Relaxed structures: Na2KS3

A uniaxial stress strained Na2KS3 along [100]. Positive strain is tensile. Indices refer to the conventional cell of the ordered crystal (Amm2). On the hexagonal axes of the simpler crystal in which K and Na aren't told apart, [100] is of the type <0001>. The atoms and the rest of the lattice relaxed, so that the only stress is the imposed one.

Na2KS3 (Amm2), +0.75% uniaxial strain along [100], relaxed in PBE (VASP):
{"group": "Amm2", "cell": {"a": 5.685, "b": 13.683, "c": 8.002}, "sites": [["K", "4e", 0.5, 0.1801, 0.1824], ["Na", "2a", 0, 0, 0.3101], ["Na", "2b", 0.5, 0, 0.6429], ["Na", "4d", 0, 0.1558, 0.8445], ["S", "4c", 0.3107, 0, 0.9842], ["S", "8f", 0.1881, 0.1597, 0.5062]]}

Na2KS3 (Amm2), +1.5% uniaxial strain along [100], relaxed in PBE (VASP):
{"group": "Amm2", "cell": {"a": 5.727, "b": 13.658, "c": 7.991}, "sites": [["K", "4e", 0.5, 0.1805, 0.1829], ["Na", "2a", 0, 0, 0.3097], ["Na", "2b", 0.5, 0, 0.6428], ["Na", "4d", 0, 0.1558, 0.8447], ["S", "4c", 0.312, 0, 0.9841], ["S", "8f", 0.1868, 0.1599, 0.506]]}

Na2KS3 (Amm2), +2.25% uniaxial strain along [100], relaxed in PBE (VASP):
{"group": "Amm2", "cell": {"a": 5.769, "b": 13.634, "c": 7.98}, "sites": [["K", "4e", 0.5, 0.1809, 0.1833], ["Na", "2a", 0, 0, 0.3094], ["Na", "2b", 0.5, 0, 0.6426], ["Na", "4d", 0, 0.1557, 0.8449], ["S", "4c", 0.3133, 0, 0.984], ["S", "8f", 0.1855, 0.16, 0.5059]]}

Na2KS3 (Amm2), +2.25% uniaxial strain along [100], other dimensions held, relaxed in PBE (VASP):
{"group": "Amm2", "cell": {"a": 5.769, "b": 13.708, "c": 8.013}, "sites": [["K", "4e", 0.5, 0.1806, 0.1828], ["Na", "2a", 0, 0, 0.3111], ["Na", "2b", 0.5, 0, 0.6432], ["Na", "4d", 0, 0.1556, 0.8444], ["S", "4c", 0.3133, 0, 0.984], ["S", "8f", 0.1856, 0.1601, 0.5058]]}
